Relaxed structures: KSrBi

The outermost plane of Bi on both faces of a (10-10) film of KSrBi was replaced by P, As or Sb. The film has 12 atoms in its cell. They relaxed, at the in-plane lattice that an earlier step gave it.

A (10-10) film of KSrBi, about 10 Å thick, relaxed in PBEsol:
12
Lattice="5.8817 0 0 0 7.2056 0 0 0 21.4888" pbc="T T F"
Sr 0 1.801 6.477
Bi 0 5.404 6.668
K 2.941 3.759 8.109
K 2.941 7.05 8.109
Bi 0 1.801 9.779
Sr 0 5.404 10.015
Sr 2.941 1.801 11.473
Bi 2.941 5.404 11.71
K 0 0.156 13.38
K 0 3.447 13.38
Bi 2.941 1.801 14.821
Sr 2.941 5.404 15.012

A (10-10) film of KSrBi, about 10 Å thick, relaxed in r2SCAN:
12
Lattice="5.8817 0 0 0 7.2056 0 0 0 21.4888" pbc="T T F"
Sr 0 1.801 6.403
Bi 0 5.404 6.594
K 2.941 3.764 8.089
K 2.941 7.045 8.089
Bi 0 1.801 9.751
Sr 0 5.404 9.994
Sr 2.941 1.801 11.495
Bi 2.941 5.404 11.738
K 0 0.161 13.4
K 0 3.442 13.4
Bi 2.941 1.801 14.895
Sr 2.941 5.404 15.086

A (10-10) film of KSrBi, about 10 Å thick, with P for the outermost Bi, relaxed in PBEsol:
12
Lattice="5.8817 0 0 0 7.2056 0 0 0 21.5359" pbc="T T F"
Sr 0 1.801 6.691
P 0 5.404 7.107
K 2.941 3.839 8.039
K 2.941 6.969 8.039
Bi 0 1.801 9.88
Sr 0 5.404 10.011
Sr 2.941 1.801 11.525
Bi 2.941 5.404 11.656
K 0 0.236 13.497
K 0 3.366 13.497
P 2.941 1.801 14.429
Sr 2.941 5.404 14.845

A (10-10) film of KSrBi, about 10 Å thick, with P for the outermost Bi, relaxed in r2SCAN:
12
Lattice="5.8817 0 0 0 7.2056 0 0 0 21.5359" pbc="T T F"
Sr 0 1.801 6.654
P 0 5.404 7.026
K 2.941 3.848 8.045
K 2.941 6.961 8.045
Bi 0 1.801 9.865
Sr 0 5.404 9.984
Sr 2.941 1.801 11.552
Bi 2.941 5.404 11.671
K 0 0.245 13.491
K 0 3.358 13.491
P 2.941 1.801 14.51
Sr 2.941 5.404 14.882

A (10-10) film of KSrBi, about 10 Å thick, with As for the outermost Bi, relaxed in PBEsol:
12
Lattice="5.8817 0 0 0 7.2056 0 0 0 21.5359" pbc="T T F"
Sr 0 1.801 6.654
As 0 5.404 7.009
K 2.941 3.822 8.066
K 2.941 6.987 8.066
Bi 0 1.801 9.863
Sr 0 5.404 10.022
Sr 2.941 1.801 11.513
Bi 2.941 5.404 11.673
K 0 0.219 13.47
K 0 3.384 13.47
As 2.941 1.801 14.527
Sr 2.941 5.404 14.882

A (10-10) film of KSrBi, about 10 Å thick, with As for the outermost Bi, relaxed in r2SCAN:
12
Lattice="5.8817 0 0 0 7.2056 0 0 0 21.5359" pbc="T T F"
Sr 0 1.801 6.602
As 0 5.404 6.939
K 2.941 3.83 8.055
K 2.941 6.978 8.055
Bi 0 1.801 9.84
Sr 0 5.404 10
Sr 2.941 1.801 11.536
Bi 2.941 5.404 11.696
K 0 0.227 13.48
K 0 3.376 13.48
As 2.941 1.801 14.596
Sr 2.941 5.404 14.934

A (10-10) film of KSrBi, about 10 Å thick, with Sb for the outermost Bi, relaxed in PBEsol:
12
Lattice="5.8817 0 0 0 7.2056 0 0 0 21.5359" pbc="T T F"
Sr 0 1.801 6.548
Sb 0 5.404 6.781
K 2.941 3.781 8.113
K 2.941 7.028 8.113
Bi 0 1.801 9.82
Sr 0 5.404 10.041
Sr 2.941 1.801 11.495
Bi 2.941 5.404 11.716
K 0 0.178 13.423
K 0 3.425 13.423
Sb 2.941 1.801 14.755
Sr 2.941 5.404 14.988

A (10-10) film of KSrBi, about 10 Å thick, with Sb for the outermost Bi, relaxed in r2SCAN:
12
Lattice="5.8817 0 0 0 7.2056 0 0 0 21.5359" pbc="T T F"
Sr 0 1.801 6.479
Sb 0 5.404 6.705
K 2.941 3.785 8.097
K 2.941 7.023 8.097
Bi 0 1.801 9.793
Sr 0 5.404 10.017
Sr 2.941 1.801 11.519
Bi 2.941 5.404 11.743
K 0 0.182 13.439
K 0 3.421 13.439
Sb 2.941 1.801 14.831
Sr 2.941 5.404 15.057
